Relaxed structures: SnSi5

In SnSi5, one Si atom in 20 (site 3 of 5) was replaced by Co, Ga or Sb. All runs used one cell of 24 atoms, in which the atoms and the lattice relaxed.

Co substituting for Si (site 3 of 5) in SnSi5 (P3m1), 1 in 20, spin-polarized, relaxed in PBE (VASP):
{"group": "P3m1", "cell": {"a": 7.956, "c": 9.731}, "sites": [["Co", "1a", 0, 0, 0.5288], ["Si", "1a", 0, 0, 0.3079], ["Si", "1b", "1/3", "2/3", 0.5819], ["Si", "1b", "1/3", "2/3", 0.828], ["Si", "1c", "2/3", "1/3", 0.8904], ["Si", "3d", 0.0015, 0.5007, 0.27], ["Si", "3d", 0.165, 0.33, 0.8973], ["Si", "3d", 0.3202, 0.1601, 0.5719], ["Si", "3d", 0.3307, 0.1654, 0.8172], ["Si", "3d", 0.5011, 0.0023, 0.5106], ["Sn", "1c", "2/3", "1/3", 0.1607], ["Sn", "3d", 0.1611, 0.3221, 0.1671]]}

Ga substituting for Si (site 3 of 5) in SnSi5 (P3m1), 1 in 20, relaxed in PBE (VASP):
{"group": "P3m1", "cell": {"a": 7.982, "c": 9.926}, "sites": [["Ga", "1a", 0, 0, 0.5121], ["Si", "1a", 0, 0, 0.2708], ["Si", "1b", "1/3", "2/3", 0.5826], ["Si", "1b", "1/3", "2/3", 0.821], ["Si", "1c", "2/3", "1/3", 0.9036], ["Si", "3d", 0.0018, 0.5009, 0.2735], ["Si", "3d", 0.167, 0.3341, 0.8959], ["Si", "3d", 0.3358, 0.1679, 0.5847], ["Si", "3d", 0.3368, 0.1684, 0.8233], ["Si", "3d", 0.5012, 0.0025, 0.511], ["Sn", "1c", "2/3", "1/3", 0.1662], ["Sn", "3d", 0.1664, 0.3327, 0.1596]]}

Sb substituting for Si (site 3 of 5) in SnSi5 (P3m1), 1 in 20, spin-polarized, relaxed in PBE (VASP):
{"group": "P3m1", "cell": {"a": 8.11, "c": 9.816}, "sites": [["Sb", "1a", 0, 0, 0.5112], ["Si", "1a", 0, 0, 0.2474], ["Si", "1b", "1/3", "2/3", 0.5833], ["Si", "1b", "1/3", "2/3", 0.8233], ["Si", "1c", "2/3", "1/3", 0.9026], ["Si", "3d", 0.003, 0.5015, 0.5094], ["Si", "3d", 0.1679, 0.3358, 0.8944], ["Si", "3d", 0.3366, 0.1683, 0.8296], ["Si", "3d", 0.3609, 0.1804, 0.5894], ["Si", "3d", 0.5003, 0.0006, 0.2694], ["Sn", "1c", "2/3", "1/3", 0.169], ["Sn", "3d", 0.1701, 0.3402, 0.1622]]}
